Relaxed structures: In2GaAsSb2

In In2GaAsSb2, one Sb atom in 12 (next to 1 Ga and 3 In) was replaced by Si, Se or Te. All runs used one cell of 36 atoms, in which the atoms and the lattice relaxed.

In2GaAsSb2 (P3m1), relaxed in PBEsol (VASP):
{"group": "P3m1", "cell": {"a": 4.412, "c": 21.692}, "sites": [["As", "1a", 0, 0, 0.6249], ["As", "1b", "1/3", "2/3", 0.4653], ["Ga", "1a", 0, 0, 0.9935], ["Ga", "1b", "1/3", "2/3", 0.8324], ["In", "1a", 0, 0, 0.5032], ["In", "1b", "1/3", "2/3", 0.3443], ["In", "1c", "2/3", "1/3", 0.1653], ["In", "1c", "2/3", "1/3", 0.663], ["Sb", "1a", 0, 0, 0.1155], ["Sb", "1b", "1/3", "2/3", 0.9547], ["Sb", "1c", "2/3", "1/3", 0.2943], ["Sb", "1c", "2/3", "1/3", 0.7936]]}

Si substituting for Sb (next to 1 Ga and 3 In) in In2GaAsSb2 (P3m1), 1 in 12, relaxed in PBEsol (VASP):
{"group": "P31m", "cell": {"a": 7.614, "c": 21.499}, "sites": [["As", "1a", 0, 0, 0.3747], ["As", "2b", "1/3", "2/3", 0.3748], ["As", "3c", 0, 0.3336, 0.5359], ["Ga", "1a", 0, 0, 0.9974], ["Ga", "2b", "1/3", "2/3", 0.0045], ["Ga", "3c", 0, 0.3325, 0.1653], ["In", "1a", 0, 0, 0.4979], ["In", "2b", "1/3", "2/3", 0.4978], ["In", "3c", 0, 0.3313, 0.6582], ["In", "3c", 0, 0.6665, 0.3363], ["In", "3c", 0, 0.6914, 0.8401], ["Sb", "2b", "1/3", "2/3", 0.8819], ["Sb", "3c", 0, 0.3302, 0.0422], ["Sb", "3c", 0, 0.6655, 0.7094], ["Sb", "3c", 0, 0.6661, 0.2046], ["Si", "1a", 0, 0, 0.8856]]}

Se substituting for Sb (next to 1 Ga and 3 In) in In2GaAsSb2 (P3m1), 1 in 12, relaxed in PBEsol (VASP):
{"group": "P31m", "cell": {"a": 7.658, "c": 21.534}, "sites": [["As", "1a", 0, 0, 0.6257], ["As", "2b", "1/3", "2/3", 0.626], ["As", "3c", 0, 0.6657, 0.4658], ["Ga", "1a", 0, 0, 0.9942], ["Ga", "2b", "1/3", "2/3", 0.9913], ["Ga", "3c", 0, 0.6687, 0.8323], ["In", "1a", 0, 0, 0.5027], ["In", "2b", "1/3", "2/3", 0.5033], ["In", "3c", 0, 0.3278, 0.1647], ["In", "3c", 0, 0.3333, 0.6624], ["In", "3c", 0, 0.6645, 0.3442], ["Sb", "2b", "1/3", "2/3", 0.1142], ["Sb", "3c", 0, 0.3301, 0.2943], ["Sb", "3c", 0, 0.3341, 0.7943], ["Sb", "3c", 0, 0.6673, 0.9561], ["Se", "1a", 0, 0, 0.1157]]}

Te substituting for Sb (next to 1 Ga and 3 In) in In2GaAsSb2 (P3m1), 1 in 12, relaxed in PBEsol (VASP):
{"group": "P31m", "cell": {"a": 7.695, "c": 21.569}, "sites": [["As", "1a", 0, 0, 0.3741], ["As", "2b", "1/3", "2/3", 0.3739], ["As", "3c", 0, 0.3338, 0.533], ["Ga", "1a", 0, 0, 0.0129], ["Ga", "2b", "1/3", "2/3", 0.01], ["Ga", "3c", 0, 0.3329, 0.17], ["In", "1a", 0, 0, 0.4967], ["In", "2b", "1/3", "2/3", 0.4964], ["In", "3c", 0, 0.3356, 0.6542], ["In", "3c", 0, 0.6565, 0.8324], ["In", "3c", 0, 0.6668, 0.3379], ["Sb", "2b", "1/3", "2/3", 0.8864], ["Sb", "3c", 0, 0.3349, 0.0459], ["Sb", "3c", 0, 0.6666, 0.206], ["Sb", "3c", 0, 0.6691, 0.7034], ["Te", "1a", 0, 0, 0.8844]]}
